Computed properties of NbW2SiC4 (P3m1)

NbW2SiC4 was built from NbMo2SiC4 (P3m1; itself made from SiC by substitution) by replacing Mo by W.

Method
Our DFT code relaxed the cell in r2SCAN, with our DFT code's soft PAW datasets, plane waves to 500 eV, Gaussian smearing of 0.1 eV. A copy was also relaxed with the hybrid HSE06 (our DFT code) and PBEsol (our DFT code).

Computing times, on virtual CPUs of a shared AMD EPYC server
Method | k-points | One run
r2SCAN (our DFT code) | 13×13×3 | 39 s on 1 CPU
r2SCAN (GPAW) | 13×13×3 | not given
PBEsol (our DFT code) | 13×13×3 | 25 s on 1 CPU
v2-sregTM (VASP) | 13×13×3 | not given
LAK (VASP) | 13×13×3 | not given
HSE06 (our DFT code) | 11×11×3 | 44 s on 4 CPUs
RPA@r2SCAN (VASP) | n/a | not given
One run is the wall time to compute the 8-atom cell from scratch, at fixed geometry with those k-points, plus any analysis of its bands, orbitals and charges, which differs between methods. The RPA's time for a cell covers about twenty starts of its program, on the primitive cell and several k-meshes, which count as one run.

The formation energy's elemental references include diamond-cubic C. HSE06 tends to make a metal's bands too wide and its moments too large, so a GGA is often nearer to measurement. The density of states is a broadened average over interpolated bands, and can be 20% or more from the value at the Fermi level itself.

Structure
The crystal is trigonal (P3m1). Its primitive cell in extended XYZ format, in Å:
8
Lattice="3.2252 0 0 -1.6126 2.7931 0 0 0 11.1516" pbc="T T T"
C 0 0 8.337
C 1.613 0.931 2.71
C 0 1.862 5.591
C 0 1.862 0.224
Si 0 1.862 2.113
Nb 0 0 10.422
W 1.613 0.931 4.815
W 0 1.862 7.628

Properties
Property | Method and value
Formation energy (eV/atom) | r2SCAN gives 0.233, HSE06 gives 0.349, PBEsol gives 0.316
Volume per atom (Å³) | r2SCAN gives 12.56, HSE06 gives 12.40, PBEsol gives 12.40
Bulk modulus (GPa) | PBEsol gives 232
Density of states at E_F (states/eV per atom) | r2SCAN gives 0.46, HSE06 gives 0.37, PBEsol gives 0.49
Shear modulus (GPa) | PBEsol gives 58
Debye temperature from elasticity (K) | PBEsol gives 370

It has no band gap in r2SCAN, and the states at the Fermi level are mainly W d and Nb d. It has none in HSE06 either.

Stability
At 0 K, r2SCAN finds no imaginary vibration at the zone centre, though the machine-learned potential MACE-MPA-0 finds a vibration that is very soft or unstable. In r2SCAN it is unstable against its elements. The RPA's numerical error is about 5 meV per atom in a crystal with a clear gap and 15 in one without, or at times three times that, so it doesn't resolve smaller differences. In RPA@r2SCAN (VASP), at the r2SCAN geometry, this crystal's formation energy from the elements is 0.342 eV/atom.